Crystal record: LuFe3Al2 (P-62m)

The starting structure is that of LuNi3Ga2 (P-62m), with Ni replaced by Fe, and Ga replaced by Al.

Method
VASP relaxed the atoms and the lattice in PBE, with PBE PAW potentials (Al, Fe_pv, Lu_3), a 520 eV cutoff, Gaussian smearing of 0.1 eV and 4×4×7 k-points along the computed cell's own vectors. The spins are collinear and spin–orbit coupling is left out, so no moment has an orbital part. An atom's moment is the part within a sphere round it, so the atoms' moments needn't add up to the cell's. In a test, such moments on V to Ni lay typically 0.2 to 0.4 μB from measured ordered moments. In a test, a search of spin orders like the one below ended with antiparallel spins for three in four known antiferromagnets, and with parallel ones for seven in eight ferromagnets.

Computing times, on virtual CPUs of a shared Intel Xeon server
Method | k-points | Work | Runs | Total CPU time
PBE (VASP) | 4×4×7 | 1 cell of 18 atoms, relaxed | 5 | 5.8 h
A total includes any relaxation, mostly from another method's geometry, and further runs for band edges, spin states, other properties or references, whose cells and meshes can differ.

The PBE formation energy is against the pure elements, each relaxed by the same method, and has no fitted corrections. In a test on known compounds, such values lay typically 0.05 eV per atom from measured enthalpies, and over 0.18 in one case of ten. It doesn't show whether the crystal is stable against other compounds.

Results
Property | Method and value
Net spin moment of the 18-atom cell | PBE gives 13.99 μB
Formation energy | PBE gives −0.285 eV/atom
Volume | PBE gives 15.16 Å³ per atom

In PBE the state given has parallel spins, and no gap or one of under 0.1 eV. Its spins started with sizes of 3 μB on Fe. The crystal was first relaxed from a start with parallel spins, and two other patterns of signs were then tried at that geometry. The first state is the one given. The nearest other had antiparallel spins that don't cancel, with a net moment of 4.73 μB for this cell, and lay 17 meV per atom of Fe above it. An order that wasn't tried may lie lower. The relaxation kept the symmetry of the atoms and their starting spins. Any distortions of under 0.02 Å were then averaged out.

Structure
The crystal is hexagonal (P-62m). Its 18-atom cell in fractional coordinates:
a, b, c = 8.878, 8.878, 3.998 Å; α, β, γ = 90°, 90°, 120°
Al 0.4987 0.4987 0
Al 0.5013 0 0
Al 0 0.5013 0
Al 0.7229 0.7229 0.5
Al 0.2771 0 0.5
Al 0 0.2771 0.5
Fe 0.8164 0.1801 0
Fe 0.8199 0.6363 0
Fe 0.3637 0.1836 0
Fe 0.1801 0.8164 0
Fe 0.6363 0.8199 0
Fe 0.1836 0.3637 0
Fe 0.2958 0.2958 0.5
Fe 0.7042 0 0.5
Fe 0 0.7042 0.5
Lu 0.6667 0.3333 0.5
Lu 0.3333 0.6667 0.5
Lu 0 0 0

Spin moments in μB, in the same order of atoms:
PBE: −0.04 −0.04 −0.04 −0.04 −0.04 −0.04 1.58 1.58 1.58 1.58 1.58 1.58 2.04 2.04 2.04 −0.19 −0.19 −0.29